Relaxed structures: AgGaSSe

In AgGaSSe, every Ag atom was replaced by Li, Na or Au. Each began in the structure of AgGaSSe, and the atoms and the lattice relaxed within its symmetry.

AgGaSSe (I212121), relaxed in OFR2 (VASP):
{"group": "I2_12_12_1", "cell": {"a": 5.696, "b": 5.924, "c": 10.696}, "sites": [["Ag", "4c", 0, 0.25, 0.6059], ["Ga", "4c", 0, 0.25, 0.1232], ["S", "4b", 0.25, 0.4568, 0], ["Se", "4a", 0.2307, 0, 0.25]]}

AgGaSSe (I212121), relaxed in HISS (our DFT code):
{"group": "I2_12_12_1", "cell": {"a": 5.787, "b": 5.965, "c": 10.664}, "sites": [["Ag", "4c", 0, 0.25, 0.6102], ["Ga", "4c", 0, 0.25, 0.1216], ["S", "4b", 0.25, 0.4511, 0], ["Se", "4a", 0.2203, 0, 0.25]]}

AgGaSSe (I212121), relaxed in WC (SIESTA):
{"group": "I2_12_12_1", "cell": {"a": 5.697, "b": 5.976, "c": 10.874}, "sites": [["Ag", "4c", 0, 0.25, 0.6012], ["Ga", "4c", 0, 0.25, 0.1241], ["S", "4b", 0.25, 0.4586, 0], ["Se", "4a", 0.2362, 0, 0.25]]}

LiGaSSe (I212121), relaxed in r2SCAN (our DFT code):
{"group": "I2_12_12_1", "cell": {"a": 5.657, "b": 5.787, "c": 10.545}, "sites": [["Ga", "4c", 0, 0.25, 0.1219], ["Li", "4c", 0, 0.25, 0.6109], ["S", "4b", 0.25, 0.47, 0], ["Se", "4a", 0.2403, 0, 0.25]]}

LiGaSSe (I212121), relaxed in PBEsol (our DFT code):
{"group": "I2_12_12_1", "cell": {"a": 5.616, "b": 5.77, "c": 10.494}, "sites": [["Ga", "4c", 0, 0.25, 0.1225], ["Li", "4c", 0, 0.25, 0.6092], ["S", "4b", 0.25, 0.4716, 0], ["Se", "4a", 0.2446, 0, 0.25]]}

LiGaSSe (I212121), relaxed in LDA (GPAW):
{"group": "I2_12_12_1", "cell": {"a": 5.554, "b": 5.71, "c": 10.47}, "sites": [["Ga", "4c", 0, 0.25, 0.1233], ["Li", "4c", 0, 0.25, 0.6093], ["S", "4b", 0.25, 0.4754, 0], ["Se", "4a", 0.2486, 0, 0.25]]}

LiGaSSe (I212121), relaxed in r2SCAN+SOC (our DFT code):
{"group": "I2_12_12_1", "cell": {"a": 5.657, "b": 5.787, "c": 10.546}, "sites": [["Ga", "4c", 0, 0.25, 0.1219], ["Li", "4c", 0, 0.25, 0.6109], ["S", "4b", 0.25, 0.47, 0], ["Se", "4a", 0.2403, 0, 0.25]]}

LiGaSSe (I212121), relaxed in OFR2 (VASP):
{"group": "I2_12_12_1", "cell": {"a": 5.598, "b": 5.741, "c": 10.489}, "sites": [["Ga", "4c", 0, 0.25, 0.1228], ["Li", "4c", 0, 0.25, 0.6073], ["S", "4b", 0.25, 0.472, 0], ["Se", "4a", 0.2458, 0, 0.25]]}

LiGaSSe (I212121), relaxed in HISS (our DFT code):
{"group": "I2_12_12_1", "cell": {"a": 5.631, "b": 5.762, "c": 10.499}, "sites": [["Ga", "4c", 0, 0.25, 0.1218], ["Li", "4c", 0, 0.25, 0.6109], ["S", "4b", 0.25, 0.4685, 0], ["Se", "4a", 0.2388, 0, 0.25]]}

NaGaSSe (I212121), relaxed in PBEsol (our DFT code):
{"group": "I2_12_12_1", "cell": {"a": 6.405, "b": 6.558, "c": 9.207}, "sites": [["Ga", "4c", 0, 0.25, 0.1198], ["Na", "4c", 0, 0.25, 0.5998], ["S", "4b", 0.25, 0.4324, 0], ["Se", "4a", 0.1997, 0, 0.25]]}

NaGaSSe (I212121), relaxed in LDA (GPAW):
{"group": "I2_12_12_1", "cell": {"a": 6.345, "b": 6.488, "c": 9.087}, "sites": [["Ga", "4c", 0, 0.25, 0.1208], ["Na", "4c", 0, 0.25, 0.599], ["S", "4b", 0.25, 0.4375, 0], ["Se", "4a", 0.2048, 0, 0.25]]}

NaGaSSe (I212121), relaxed in r2SCAN+SOC (our DFT code):
{"group": "I2_12_12_1", "cell": {"a": 6.394, "b": 6.545, "c": 9.353}, "sites": [["Ga", "4c", 0, 0.25, 0.1199], ["Na", "4c", 0, 0.25, 0.6011], ["S", "4b", 0.25, 0.4316, 0], ["Se", "4a", 0.1987, 0, 0.25]]}

NaGaSSe (I212121), relaxed in OFR2 (VASP):
{"group": "I2_12_12_1", "cell": {"a": 6.38, "b": 6.529, "c": 9.135}, "sites": [["Ga", "4c", 0, 0.25, 0.1194], ["Na", "4c", 0, 0.25, 0.6024], ["S", "4b", 0.25, 0.4347, 0], ["Se", "4a", 0.201, 0, 0.25]]}

NaGaSSe (I212121), relaxed in HISS (our DFT code):
{"group": "I2_12_12_1", "cell": {"a": 6.341, "b": 6.495, "c": 9.473}, "sites": [["Ga", "4c", 0, 0.25, 0.1198], ["Na", "4c", 0, 0.25, 0.6031], ["S", "4b", 0.25, 0.4296, 0], ["Se", "4a", 0.1963, 0, 0.25]]}

NaGaSSe (I212121), relaxed in HSE06 (VASP):
{"group": "I2_12_12_1", "cell": {"a": 6.36, "b": 6.514, "c": 9.543}, "sites": [["Ga", "4c", 0, 0.25, 0.1197], ["Na", "4c", 0, 0.25, 0.6042], ["S", "4b", 0.25, 0.4313, 0], ["Se", "4a", 0.1978, 0, 0.25]]}

AuGaSSe (I212121), unstable to distortion according to a learned potential, relaxed in r2SCAN (our DFT code):
{"group": "I2_12_12_1", "cell": {"a": 5.577, "b": 5.9, "c": 11.059}, "sites": [["Au", "4c", 0, 0.25, 0.5742], ["Ga", "4c", 0, 0.25, 0.1327], ["S", "4b", 0.25, 0.4485, 0], ["Se", "4a", 0.2453, 0, 0.25]]}

AuGaSSe (I212121), unstable to distortion according to a learned potential, relaxed in PBEsol (our DFT code):
{"group": "I2_12_12_1", "cell": {"a": 5.623, "b": 5.763, "c": 11.024}, "sites": [["Au", "4c", 0, 0.25, 0.5991], ["Ga", "4c", 0, 0.25, 0.1252], ["S", "4b", 0.25, 0.465, 0], ["Se", "4a", 0.2425, 0, 0.25]]}

AuGaSSe (I212121), unstable to distortion according to a learned potential, relaxed in LDA (GPAW):
{"group": "I2_12_12_1", "cell": {"a": 5.608, "b": 5.717, "c": 10.983}, "sites": [["Au", "4c", 0, 0.25, 0.6037], ["Ga", "4c", 0, 0.25, 0.1243], ["S", "4b", 0.25, 0.4681, 0], ["Se", "4a", 0.2414, 0, 0.25]]}

AuGaSSe (I212121), unstable to distortion according to a learned potential, relaxed in r2SCAN+SOC (our DFT code):
{"group": "I2_12_12_1", "cell": {"a": 5.579, "b": 5.869, "c": 11.064}, "sites": [["Au", "4c", 0, 0.25, 0.5781], ["Ga", "4c", 0, 0.25, 0.1315], ["S", "4b", 0.25, 0.4514, 0], ["Se", "4a", 0.2456, 0, 0.25]]}

AuGaSSe (I212121), unstable to distortion according to a learned potential, relaxed in OFR2 (VASP):
{"group": "I2_12_12_1", "cell": {"a": 5.601, "b": 5.827, "c": 10.946}, "sites": [["Au", "4c", 0, 0.25, 0.5926], ["Ga", "4c", 0, 0.25, 0.1277], ["S", "4b", 0.25, 0.4573, 0], ["Se", "4a", 0.2424, 0, 0.25]]}

AuGaSSe (I212121), unstable to distortion according to a learned potential, relaxed in HISS (our DFT code):
{"group": "I2_12_12_1", "cell": {"a": 5.676, "b": 5.81, "c": 10.907}, "sites": [["Au", "4c", 0, 0.25, 0.6041], ["Ga", "4c", 0, 0.25, 0.1233], ["S", "4b", 0.25, 0.4587, 0], ["Se", "4a", 0.2302, 0, 0.25]]}

AuGaSSe (I212121), unstable to distortion according to a learned potential, relaxed in HSE06 (VASP):
{"group": "I2_12_12_1", "cell": {"a": 5.697, "b": 5.824, "c": 11.0}, "sites": [["Au", "4c", 0, 0.25, 0.602], ["Ga", "4c", 0, 0.25, 0.124], ["S", "4b", 0.25, 0.4605, 0], ["Se", "4a", 0.2335, 0, 0.25]]}

AuGaSSe (I212121), unstable to distortion according to a learned potential, relaxed in WC (SIESTA):
{"group": "I2_12_12_1", "cell": {"a": 5.569, "b": 5.925, "c": 11.101}, "sites": [["Au", "4c", 0, 0.25, 0.584], ["Ga", "4c", 0, 0.25, 0.1304], ["S", "4b", 0.25, 0.4549, 0], ["Se", "4a", 0.2497, 0, 0.75]]}

AuGaSSe (I212121), held on the lattice of AgGaSSe, relaxed in r2SCAN (our DFT code):
{"group": "I2_12_12_1", "cell": {"a": 5.765, "b": 5.987, "c": 10.7}, "sites": [["Au", "4c", 0, 0.25, 0.583], ["Ga", "4c", 0, 0.25, 0.1293], ["S", "4b", 0.25, 0.4547, 0], ["Se", "4a", 0.2377, 0, 0.25]]}

AuGaSSe (I212121), held on the lattice of AgGaSSe, relaxed in PBEsol (our DFT code):
{"group": "I2_12_12_1", "cell": {"a": 5.675, "b": 5.872, "c": 10.807}, "sites": [["Au", "4c", 0, 0.25, 0.5991], ["Ga", "4c", 0, 0.25, 0.1251], ["S", "4b", 0.25, 0.4655, 0], ["Se", "4a", 0.2413, 0, 0.25]]}

AuGaSSe (I212121), held on the lattice of AgGaSSe, relaxed in LDA (GPAW):
{"group": "I2_12_12_1", "cell": {"a": 5.618, "b": 5.797, "c": 10.796}, "sites": [["Au", "4c", 0, 0.25, 0.6029], ["Ga", "4c", 0, 0.25, 0.1247], ["S", "4b", 0.25, 0.4676, 0], ["Se", "4a", 0.2415, 0, 0.25]]}

AuGaSSe (I212121), held on the lattice of AgGaSSe, relaxed in r2SCAN+SOC (our DFT code):
{"group": "I2_12_12_1", "cell": {"a": 5.763, "b": 5.984, "c": 10.705}, "sites": [["Au", "4c", 0, 0.25, 0.5863], ["Ga", "4c", 0, 0.25, 0.1284], ["S", "4b", 0.25, 0.4575, 0], ["Se", "4a", 0.2381, 0, 0.25]]}

AuGaSSe (I212121), held on the lattice of AgGaSSe, relaxed in OFR2 (VASP):
{"group": "I2_12_12_1", "cell": {"a": 5.697, "b": 5.923, "c": 10.696}, "sites": [["Au", "4c", 0, 0.25, 0.5969], ["Ga", "4c", 0, 0.25, 0.126], ["S", "4b", 0.25, 0.4602, 0], ["Se", "4a", 0.2384, 0, 0.25]]}

AuGaSSe (I212121), held on the lattice of AgGaSSe, relaxed in HISS (our DFT code):
{"group": "I2_12_12_1", "cell": {"a": 5.79, "b": 5.965, "c": 10.661}, "sites": [["Au", "4c", 0, 0.25, 0.6097], ["Ga", "4c", 0, 0.25, 0.1216], ["S", "4b", 0.25, 0.4587, 0], ["Se", "4a", 0.2261, 0, 0.25]]}

AuGaSSe (I212121), held on the lattice of AgGaSSe, relaxed in HSE06 (VASP):
{"group": "I2_12_12_1", "cell": {"a": 5.803, "b": 5.976, "c": 10.756}, "sites": [["Au", "4c", 0, 0.25, 0.6058], ["Ga", "4c", 0, 0.25, 0.1227], ["S", "4b", 0.25, 0.4608, 0], ["Se", "4a", 0.2299, 0, 0.25]]}
